Computed properties of Y3AsTe2 (P-3m1)

This crystal was derived from Y3PTe2 (P-3m1) by replacing P by As.

VASP relaxed the cell in r2SCAN, with PBE PAW potentials (As, Y_sv, Te), a 450 eV cutoff, Gaussian smearing of 0.1 eV. A copy was also relaxed with PBEsol (VASP) and the machine-learned potential MACE-MPA-0.

Computing times, on virtual CPUs of a shared AMD EPYC server
Method | k-points | One run
r2SCAN (VASP) | 11×11×4 | not given
r2SCAN (GPAW) | 11×11×4 | 3.1 min on 8 CPUs
PBEsol (VASP) | 11×11×4 | not given
MS-PBEl (VASP) | 11×11×4 | not given
MACE-MPA-0 | n/a | under 1 s on 1 CPU
One run is the wall time to compute the 6-atom cell from scratch, at fixed geometry with those k-points, plus any analysis of its bands, orbitals and charges, which differs between methods.

The density of states is a broadened average over interpolated bands, and can be 20% or more from the value at the Fermi level itself. The k-mesh alone can make changes of about 3% in the density of states, so its trend here is hardly resolved.

The crystal is trigonal, P-3m1 (No. 164), with a = 4.245 Å, c = 10.660 Å. Its sites are As 1b (0, 0, 1/2); Y 1a (0, 0, 0), 2d (1/3, 2/3, 0.3590); Te 2d (2/3, 1/3, 0.1738).

At 0 K, MACE-MPA-0 finds no imaginary vibration in a supercell of 24 atoms.

Formation energy (eV/atom): r2SCAN gives −1.687, PBEsol gives −1.491, MACE-MPA-0 gives −1.464
Volume per atom (Å³): r2SCAN gives 27.72, PBEsol gives 26.65, MACE-MPA-0 gives 27.75
Bulk modulus (GPa): MACE-MPA-0 gives 64
Density of states within 0.4 eV of E_F (states/eV per atom): r2SCAN gives 0.47, PBEsol gives 0.47

It has no band gap in r2SCAN, and the states at the Fermi level are mainly Y d.